Crystal record: SrMgLi2Ga2 (P-3m1)

This crystal was built from SrMgAg2Ga2 (P-3m1) by replacing Ag by Li.

Structure relaxed by r2SCAN in the program VASP. Also run on that structure: the hybrid HSE06 (VASP). Relaxed separately: PBEsol (GPAW) and the machine-learned potential PET-OMat-S.

Computing times, on virtual CPUs of a shared Intel Xeon server
Method | k-points | One run
r2SCAN (VASP) | 9×9×5 | not given
r2SCAN (GPAW) | 9×9×5 | 2.2 min on 2 CPUs
PBEsol (GPAW) | 9×9×5 | 58 s on 2 CPUs
OFR2 (VASP) | 9×9×5 | not given
HSE06 (VASP) | 8×8×4 | not given
PET-OMat-S | n/a | under 1 s on 1 CPU
One run is the wall time to compute the 6-atom cell from scratch, at fixed geometry with those k-points, plus any analysis of its bands, orbitals and charges, which differs between methods. HSE06 (VASP) takes its exact exchange from every second k-point along each axis.

HSE06 tends to make a metal's bands too wide and its moments too large, so a GGA is often nearer to measurement. The density of states is a broadened average over interpolated bands, and can be 20% or more from the value at the Fermi level itself.

data_SrMgLi2Ga2
_symmetry_space_group_name_H-M 'P-3m1'
_symmetry_Int_Tables_number 164
_cell_length_a 4.564
_cell_length_b 4.564
_cell_length_c 7.385
_cell_angle_alpha 90
_cell_angle_beta 90
_cell_angle_gamma 120
loop_
_atom_site_label
_atom_site_fract_x
_atom_site_fract_y
_atom_site_fract_z
Mg1 0 0 0.5
Ga1 0.6667 0.3333 0.3046
Sr1 0 0 0
Li1 0.3333 0.6667 0.3334

Formation energy (eV/atom): r2SCAN gives −0.295, PBEsol gives −0.249, PET-OMat-S gives −0.270
Volume per atom (Å³): r2SCAN gives 22.20, PBEsol gives 21.95, PET-OMat-S gives 22.68
Bulk modulus (GPa): PET-OMat-S gives 30
Density of states at E_F (states/eV per atom): r2SCAN gives 0.43, HSE06 gives 0.35, PBEsol gives 0.47

It has no band gap in r2SCAN. It has none in HSE06 either.

At 0 K, PET-OMat-S finds no imaginary vibration in a supercell of 48 atoms.